Relaxed structures: GaAlO2

A uniaxial stress strained GaAlO2 along [1-100]. Positive strain is tensile. Indices refer to the conventional cell of the ordered crystal (R-3m). The atoms and the rest of the lattice relaxed, so that the only stress is the imposed one.

GaAlO2 (R-3m), relaxed in AM05 (VASP):
{"group": "R-3m", "cell": {"a": 2.809, "c": 18.223}, "sites": [["Al", "3b", 0, 0, 0.5], ["Ga", "3a", 0, 0, 0], ["O", "6c", 0, 0, 0.1127]]}

GaAlO2 (R-3m), relaxed in mBEEF (VASP):
{"group": "R-3m", "cell": {"a": 2.805, "c": 18.258}, "sites": [["Al", "3b", 0, 0, 0.5], ["Ga", "3a", 0, 0, 0], ["O", "6c", 0, 0, 0.1131]]}

GaAlO2 (R-3m), relaxed in rev-vdW-DF2 (CP2K):
{"group": "R-3m", "cell": {"a": 2.829, "c": 18.425}, "sites": [["Al", "3b", 0, 0, 0.5], ["Ga", "3a", 0, 0, 0], ["O", "6c", 0, 0, 0.1134]]}

GaAlO2 (R-3m), -2.4% uniaxial strain along [1-100], relaxed in r2SCAN (our DFT code):
{"group": "C2/m", "cell": {"a": 4.735, "b": 2.818, "c": 6.275, "beta": 104.6}, "sites": [["Al", "2d", 0, 0.5, 0.5], ["Ga", "2a", 0, 0, 0], ["O", "4i", 0.1118, 0, 0.3376]]}

GaAlO2 (R-3m), -2.4% uniaxial strain along [1-100], relaxed in PBEsol (our DFT code):
{"group": "C2/m", "cell": {"a": 4.746, "b": 2.824, "c": 6.285, "beta": 104.61}, "sites": [["Al", "2d", 0, 0.5, 0.5], ["Ga", "2a", 0, 0, 0], ["O", "4i", 0.1115, 0, 0.3372]]}

GaAlO2 (R-3m), -2.4% uniaxial strain along [1-100], relaxed in AM05 (VASP):
{"group": "C2/m", "cell": {"a": 4.748, "b": 2.825, "c": 6.289, "beta": 104.6}, "sites": [["Al", "2d", 0, 0.5, 0.5], ["Ga", "2a", 0, 0, 0], ["O", "4i", 0.1115, 0, 0.3373]]}

GaAlO2 (R-3m), -2.4% uniaxial strain along [1-100], relaxed in mBEEF (VASP):
{"group": "C2/m", "cell": {"a": 4.741, "b": 2.825, "c": 6.29, "beta": 104.45}, "sites": [["Al", "2d", 0, 0.5, 0.5], ["Ga", "2a", 0, 0, 0], ["O", "4i", 0.1127, 0, 0.3385]]}

GaAlO2 (R-3m), -2.4% uniaxial strain along [1-100], relaxed in HSE06 (our DFT code):
{"group": "C2/m", "cell": {"a": 4.733, "b": 2.816, "c": 6.27, "beta": 104.61}, "sites": [["Al", "2d", 0, 0.5, 0.5], ["Ga", "2a", 0, 0, 0], ["O", "4i", 0.1118, 0, 0.3375]]}

GaAlO2 (R-3m), -1.2% uniaxial strain along [1-100], relaxed in r2SCAN (our DFT code):
{"group": "C2/m", "cell": {"a": 4.793, "b": 2.809, "c": 6.274, "beta": 104.77}, "sites": [["Al", "2d", 0, 0.5, 0.5], ["Ga", "2a", 0, 0, 0], ["O", "4i", 0.1124, 0, 0.338]]}

GaAlO2 (R-3m), -1.2% uniaxial strain along [1-100], relaxed in PBEsol (our DFT code):
{"group": "C2/m", "cell": {"a": 4.804, "b": 2.816, "c": 6.285, "beta": 104.79}, "sites": [["Al", "2d", 0, 0.5, 0.5], ["Ga", "2a", 0, 0, 0], ["O", "4i", 0.1121, 0, 0.3376]]}

GaAlO2 (R-3m), -1.2% uniaxial strain along [1-100], relaxed in AM05 (VASP):
{"group": "C2/m", "cell": {"a": 4.807, "b": 2.816, "c": 6.288, "beta": 104.78}, "sites": [["Al", "2d", 0, 0.5, 0.5], ["Ga", "2a", 0, 0, 0], ["O", "4i", 0.1122, 0, 0.3377]]}

GaAlO2 (R-3m), -1.2% uniaxial strain along [1-100], relaxed in mBEEF (VASP):
{"group": "C2/m", "cell": {"a": 4.8, "b": 2.814, "c": 6.286, "beta": 104.45}, "sites": [["Al", "2d", 0, 0.5, 0.5], ["Ga", "2a", 0, 0, 0], ["O", "4i", 0.1136, 0, 0.3389]]}

GaAlO2 (R-3m), -1.2% uniaxial strain along [1-100], relaxed in HSE06 (our DFT code):
{"group": "C2/m", "cell": {"a": 4.792, "b": 2.808, "c": 6.268, "beta": 104.78}, "sites": [["Al", "2d", 0, 0.5, 0.5], ["Ga", "2a", 0, 0, 0], ["O", "4i", 0.1124, 0, 0.3378]]}

GaAlO2 (R-3m), +1.2% uniaxial strain along [1-100], relaxed in r2SCAN (our DFT code):
{"group": "C2/m", "cell": {"a": 4.91, "b": 2.794, "c": 6.272, "beta": 105.09}, "sites": [["Al", "2d", 0, 0.5, 0.5], ["Ga", "2a", 0, 0, 0], ["O", "4i", 0.113, 0, 0.3387]]}

GaAlO2 (R-3m), +1.2% uniaxial strain along [1-100], relaxed in PBEsol (our DFT code):
{"group": "C2/m", "cell": {"a": 4.921, "b": 2.8, "c": 6.282, "beta": 105.09}, "sites": [["Al", "2d", 0, 0.5, 0.5], ["Ga", "2a", 0, 0, 0], ["O", "4i", 0.1131, 0, 0.3385]]}

GaAlO2 (R-3m), +1.2% uniaxial strain along [1-100], relaxed in AM05 (VASP):
{"group": "C2/m", "cell": {"a": 4.923, "b": 2.802, "c": 6.286, "beta": 105.1}, "sites": [["Al", "2d", 0, 0.5, 0.5], ["Ga", "2a", 0, 0, 0], ["O", "4i", 0.1131, 0, 0.3386]]}

GaAlO2 (R-3m), +1.2% uniaxial strain along [1-100], relaxed in mBEEF (VASP):
{"group": "C2/m", "cell": {"a": 4.916, "b": 2.797, "c": 6.293, "beta": 104.84}, "sites": [["Al", "2d", 0, 0.5, 0.5], ["Ga", "2a", 0, 0, 0], ["O", "4i", 0.1137, 0, 0.3396]]}

GaAlO2 (R-3m), +1.2% uniaxial strain along [1-100], relaxed in HSE06 (our DFT code):
{"group": "C2/m", "cell": {"a": 4.908, "b": 2.793, "c": 6.265, "beta": 105.1}, "sites": [["Al", "2d", 0, 0.5, 0.5], ["Ga", "2a", 0, 0, 0], ["O", "4i", 0.113, 0, 0.3386]]}

GaAlO2 (R-3m), +2.4% uniaxial strain along [1-100], relaxed in r2SCAN (our DFT code):
{"group": "C2/m", "cell": {"a": 4.968, "b": 2.787, "c": 6.27, "beta": 105.22}, "sites": [["Al", "2d", 0, 0.5, 0.5], ["Ga", "2a", 0, 0, 0], ["O", "4i", 0.1132, 0, 0.3391]]}

GaAlO2 (R-3m), +2.4% uniaxial strain along [1-100], relaxed in PBEsol (our DFT code):
{"group": "C2/m", "cell": {"a": 4.979, "b": 2.793, "c": 6.28, "beta": 105.22}, "sites": [["Al", "2d", 0, 0.5, 0.5], ["Ga", "2a", 0, 0, 0], ["O", "4i", 0.1134, 0, 0.3389]]}

GaAlO2 (R-3m), +2.4% uniaxial strain along [1-100], relaxed in AM05 (VASP):
{"group": "C2/m", "cell": {"a": 4.982, "b": 2.795, "c": 6.285, "beta": 105.22}, "sites": [["Al", "2d", 0, 0.5, 0.5], ["Ga", "2a", 0, 0, 0], ["O", "4i", 0.1134, 0, 0.339]]}

GaAlO2 (R-3m), +2.4% uniaxial strain along [1-100], relaxed in mBEEF (VASP):
{"group": "C2/m", "cell": {"a": 4.975, "b": 2.791, "c": 6.293, "beta": 105.01}, "sites": [["Al", "2d", 0, 0.5, 0.5], ["Ga", "2a", 0, 0, 0], ["O", "4i", 0.1136, 0, 0.3401]]}

GaAlO2 (R-3m), +2.4% uniaxial strain along [1-100], relaxed in HSE06 (our DFT code):
{"group": "C2/m", "cell": {"a": 4.966, "b": 2.786, "c": 6.263, "beta": 105.23}, "sites": [["Al", "2d", 0, 0.5, 0.5], ["Ga", "2a", 0, 0, 0], ["O", "4i", 0.1131, 0, 0.339]]}

GaAlO2 (R-3m), +2.4% uniaxial strain along [1-100], relaxed in rev-vdW-DF2 (CP2K):
{"group": "C2/m", "cell": {"a": 5.018, "b": 2.814, "c": 6.355, "beta": 105.09}, "sites": [["Al", "2d", 0, 0.5, 0.5], ["Ga", "2a", 0, 0, 0], ["O", "4i", 0.114, 0, 0.3409]]}

GaAlO2 (R-3m), +2.4% uniaxial strain along [1-100], other dimensions held, relaxed in r2SCAN (our DFT code):
{"group": "C2/m", "cell": {"a": 4.968, "b": 2.801, "c": 6.284, "beta": 105.28}, "sites": [["Al", "2d", 0, 0.5, 0.5], ["Ga", "2a", 0, 0, 0], ["O", "4i", 0.113, 0, 0.3394]]}

GaAlO2 (R-3m), +2.4% uniaxial strain along [1-100], other dimensions held, relaxed in PBEsol (our DFT code):
{"group": "C2/m", "cell": {"a": 4.979, "b": 2.807, "c": 6.293, "beta": 105.29}, "sites": [["Al", "2d", 0, 0.5, 0.5], ["Ga", "2a", 0, 0, 0], ["O", "4i", 0.1132, 0, 0.3392]]}

GaAlO2 (R-3m), +2.4% uniaxial strain along [1-100], other dimensions held, relaxed in AM05 (VASP):
{"group": "C2/m", "cell": {"a": 4.982, "b": 2.809, "c": 6.297, "beta": 105.29}, "sites": [["Al", "2d", 0, 0.5, 0.5], ["Ga", "2a", 0, 0, 0], ["O", "4i", 0.1132, 0, 0.3393]]}

GaAlO2 (R-3m), +2.4% uniaxial strain along [1-100], other dimensions held, relaxed in mBEEF (VASP):
{"group": "C2/m", "cell": {"a": 4.975, "b": 2.805, "c": 6.308, "beta": 105.24}, "sites": [["Al", "2d", 0, 0.5, 0.5], ["Ga", "2a", 0, 0, 0], ["O", "4i", 0.1132, 0, 0.3403]]}

GaAlO2 (R-3m), +2.4% uniaxial strain along [1-100], other dimensions held, relaxed in HSE06 (our DFT code):
{"group": "C2/m", "cell": {"a": 4.966, "b": 2.8, "c": 6.277, "beta": 105.29}, "sites": [["Al", "2d", 0, 0.5, 0.5], ["Ga", "2a", 0, 0, 0], ["O", "4i", 0.1129, 0, 0.3393]]}
